Relaxed structures: ScIn6GaN8

One point defect at a time was put into ScIn6GaN8: N vacancy (site 2 of 4); In vacancy (site 1 of 3); Sc-on-In antisite (site 3 of 3). The perfect cell has 32 atoms. Its lattice was held, and the atoms relaxed.

A neutral N vacancy (site 2 of 4) in ScIn6GaN8 (C2/m), 32-atom cell, relaxed in r2SCAN:
31
Lattice="0 6.4833 0 0.506 -3.2417 -5.606 -10.6383 -1.6208 0.019" pbc="T T T"
Ga 0.478 -0.001 -5.582
N -6.204 -1.62 -5.24
In -2.135 -1.621 -4.886
In -2.136 1.621 -4.888
N -9.019 -3.219 -4.619
N -9.022 -0.027 -4.621
In -4.927 0.005 -4.194
In -4.93 3.233 -4.197
N -0.886 3.242 -3.861
N -0.899 0.002 -3.845
In -7.713 -1.621 -3.504
In -7.691 1.621 -3.549
N -3.677 -1.627 -3.148
N -3.675 1.621 -3.129
Sc -10.384 0.012 -2.782
Sc -10.38 3.229 -2.782
N -6.457 -0.017 -2.419
N -6.46 3.261 -2.413
In -2.409 -0.003 -2.079
In -2.411 3.244 -2.078
N -9.219 1.621 -1.787
N -9.246 -1.619 -1.719
In -5.197 1.621 -1.384
In -5.174 4.863 -1.393
N -1.114 1.632 -0.975
N -1.118 4.859 -0.982
In -8.017 0.015 -0.705
In -8.017 3.227 -0.704
N -3.93 -0.002 -0.345
N -3.933 3.243 -0.342
Ga -0.009 0 -0.006

A neutral N vacancy (site 2 of 4) in ScIn6GaN8 (C2/m), 32-atom cell, relaxed in PBEsol:
31
Lattice="0 6.4713 0 0.5052 -3.2356 -5.5971 -10.6097 -1.6178 0.0201" pbc="T T T"
Ga 0.481 0 -5.585
N -6.189 -1.618 -5.231
In -2.122 -1.617 -4.876
In -2.124 1.618 -4.879
N -8.998 -3.219 -4.609
N -8.999 -0.024 -4.609
In -4.915 0.006 -4.188
In -4.918 3.226 -4.19
N -0.874 3.236 -3.851
N -0.885 0.002 -3.835
In -7.696 -1.618 -3.499
In -7.671 1.618 -3.542
N -3.666 -1.623 -3.143
N -3.664 1.618 -3.124
Sc -10.355 0.011 -2.779
Sc -10.351 3.224 -2.778
N -6.444 -0.016 -2.413
N -6.447 3.254 -2.407
In -2.398 -0.003 -2.076
In -2.401 3.239 -2.075
N -9.209 1.618 -1.78
N -9.231 -1.617 -1.72
In -5.181 1.618 -1.38
In -5.16 4.854 -1.389
N -1.107 1.63 -0.973
N -1.109 4.851 -0.981
In -8 0.013 -0.705
In -8 3.222 -0.703
N -3.919 -0.003 -0.344
N -3.923 3.238 -0.34
Ga -0.008 0 -0.004

A neutral In vacancy (site 1 of 3) in ScIn6GaN8 (C2/m), 32-atom cell, relaxed in r2SCAN:
31
Lattice="0 6.4833 0 0.506 -3.2417 -5.606 -10.6383 -1.6208 0.019" pbc="T T T"
Ga 0.019 2.869 -5.451
Ga 0.375 0.013 -5.342
N -6.22 1.655 -5.264
N -6.197 -1.559 -5.249
In -2.141 -1.63 -4.876
N -9.075 0.111 -4.653
N -8.94 -3 -4.625
In -4.857 -3.232 -4.225
In -4.853 0.07 -4.235
N -0.827 -0.111 -3.74
N -0.856 3.25 -3.731
In -7.721 1.657 -3.596
In -7.653 -1.569 -3.53
N -3.617 -1.567 -3.135
N -3.767 1.687 -3.055
Sc 0.205 1.576 -2.73
Sc -10.322 3.197 -2.749
N -6.413 -0.002 -2.504
N -6.409 3.286 -2.495
In -2.457 0.099 -2.183
In -2.416 3.292 -2.048
N -9.098 -1.591 -1.867
N -9.068 1.614 -1.886
In -5.127 -1.591 -1.379
In -5.256 1.658 -1.421
N -0.948 4.579 -0.987
N -1.098 1.338 -0.904
In -8.03 0.024 -0.725
In -8.034 3.279 -0.726
N -4.034 0.114 -0.416
N -4.001 3.173 -0.408

A neutral In vacancy (site 1 of 3) in ScIn6GaN8 (C2/m), 32-atom cell, relaxed in PBEsol:
31
Lattice="0 6.4713 0 0.5052 -3.2356 -5.5971 -10.6097 -1.6178 0.0201" pbc="T T T"
Ga 0.047 2.884 -5.452
Ga 0.372 0.004 -5.354
N -6.206 1.647 -5.252
N -6.181 -1.563 -5.236
In -2.129 -1.625 -4.866
N -8.927 -3.009 -4.617
N -9.05 0.104 -4.643
In -4.845 -3.225 -4.218
In -4.841 0.068 -4.225
N -0.821 -0.103 -3.73
N -0.844 3.247 -3.725
In -7.701 1.647 -3.583
In -7.642 -1.573 -3.521
N -3.605 -1.561 -3.131
N -3.756 1.688 -3.049
Sc 0.204 1.577 -2.741
Sc -10.291 3.195 -2.746
N -6.4 -0.009 -2.493
N -6.399 3.278 -2.487
In -2.443 0.103 -2.174
In -2.406 3.29 -2.046
N -9.095 -1.591 -1.856
N -9.057 1.607 -1.879
In -5.113 -1.59 -1.375
In -5.241 1.654 -1.416
N -0.94 4.581 -0.994
N -1.079 1.356 -0.899
In -8.016 0.017 -0.721
In -8.018 3.267 -0.721
N -4.016 0.115 -0.417
N -3.989 3.168 -0.407

A neutral Sc-on-In antisite (site 3 of 3) in ScIn6GaN8 (C2/m), 32-atom cell, relaxed in r2SCAN:
32
Lattice="0 6.4833 0 0.506 -3.2417 -5.606 -10.6383 -1.6208 0.019" pbc="T T T"
Ga 0.483 -0.002 -5.505
N -6.203 -1.62 -5.259
N -6.213 1.62 -5.245
In -2.148 -1.625 -4.884
In -2.147 1.625 -4.885
N -9.007 -3.236 -4.598
N -9.009 -0.005 -4.599
In -4.937 -3.243 -4.203
In -4.936 0.002 -4.204
N -0.889 0 -3.851
N -0.909 3.242 -3.826
In -7.708 -1.621 -3.509
Sc -7.684 1.62 -3.521
N -3.676 -1.618 -3.134
N -3.67 1.618 -3.131
Sc -10.383 0.017 -2.763
Sc -10.383 3.225 -2.764
N -6.474 0.017 -2.484
N -6.471 3.224 -2.485
In -2.427 -0.002 -2.072
In -2.427 3.244 -2.067
N -9.171 1.621 -1.854
N -9.238 -1.621 -1.719
In -5.225 -1.621 -1.399
In -5.201 1.621 -1.399
N -1.104 1.615 -0.958
N -1.106 4.869 -0.96
In -7.997 0.009 -0.708
In -7.997 3.233 -0.708
N -3.933 3.242 -0.35
N -3.938 0 -0.347
Ga -10.628 -1.621 0.016

A neutral Sc-on-In antisite (site 3 of 3) in ScIn6GaN8 (C2/m), 32-atom cell, relaxed in PBEsol:
32
Lattice="0 6.4713 0 0.5052 -3.2356 -5.5971 -10.6097 -1.6178 0.0201" pbc="T T T"
Ga -10.094 1.618 -5.574
Ga 0.489 -0.001 -5.508
N -6.191 -1.617 -5.249
N -6.199 1.616 -5.234
In -2.136 -1.621 -4.874
In -2.136 1.622 -4.875
N -8.985 -3.235 -4.587
N -8.988 0.001 -4.589
In -4.923 -3.238 -4.196
In -4.923 0.002 -4.196
N -0.881 0 -3.834
N -0.901 3.236 -3.81
In -7.691 -1.618 -3.502
Sc -7.663 1.617 -3.515
N -3.667 -1.615 -3.13
N -3.659 1.614 -3.127
Sc -10.356 0.015 -2.758
Sc -10.355 3.221 -2.76
N -6.462 0.021 -2.481
N -6.458 3.214 -2.483
In -2.417 -0.002 -2.068
In -2.418 3.238 -2.064
N -9.153 1.618 -1.86
N -9.217 -1.618 -1.724
In -5.216 -1.618 -1.397
In -5.187 1.618 -1.396
N -1.09 1.612 -0.95
N -1.094 4.86 -0.953
In -7.981 0.009 -0.709
In -7.981 3.227 -0.708
N -3.919 3.235 -0.351
N -3.925 0.001 -0.347
